Crystal record: Ta3WC4 (C2/c)

This crystal was built from Ta3WC4 (C2/m; itself made from TaC by substitution) by rearranging the Ta and W atoms into a pattern of space group C2/c.

Method
Structure relaxed by LDA in the program GPAW. Relaxed separately: the machine-learned potential PET-MAD-S 1.6.

Computing times, on virtual CPUs of a shared server
Method | k-points | One run
LDA (GPAW) | 6×6×6 | 5 min on 8 CPUs
TPSS (VASP) | 6×6×6 | not given
PET-MAD-S 1.6 | n/a | under 1 s on 1 CPU
One run is the wall time to compute the 16-atom cell from scratch, at fixed geometry with those k-points, plus any analysis of its bands, orbitals and charges, which differs between methods.

The density of states is a broadened average over interpolated bands, and can be 20% or more from the value at the Fermi level itself. The formation energy's elemental references include diamond-cubic C.

Structure
data_Ta3WC4
_symmetry_space_group_name_H-M 'C2/c'
_symmetry_Int_Tables_number 15
_cell_length_a 10.724
_cell_length_b 6.215
_cell_length_c 5.369
_cell_angle_alpha 90
_cell_angle_beta 109.46
_cell_angle_gamma 90
loop_
_atom_site_label
_atom_site_fract_x
_atom_site_fract_y
_atom_site_fract_z
C1 0.1248 0.1257 0.5023
C2 0.3762 0.1258 0.0029
Ta1 0 0.371 0.25
Ta2 0.2481 0.1246 0.2458
W1 0 0.1189 0.75

Properties
Method | Formation energy (eV/atom) | Volume per atom (Å³) | Bulk modulus (GPa) | Density of states within 0.4 eV of E_F (states/eV per atom)
LDA | −0.490 | 10.54 | n/a | 0.32
PET-MAD-S 1.6 | −0.501 | 10.91 | 279 | n/a

It has no band gap in LDA, and the states at the Fermi level are mainly Ta d and W d.

Stability
At 0 K, PET-MAD-S 1.6 finds no imaginary vibration in a supercell of 32 atoms.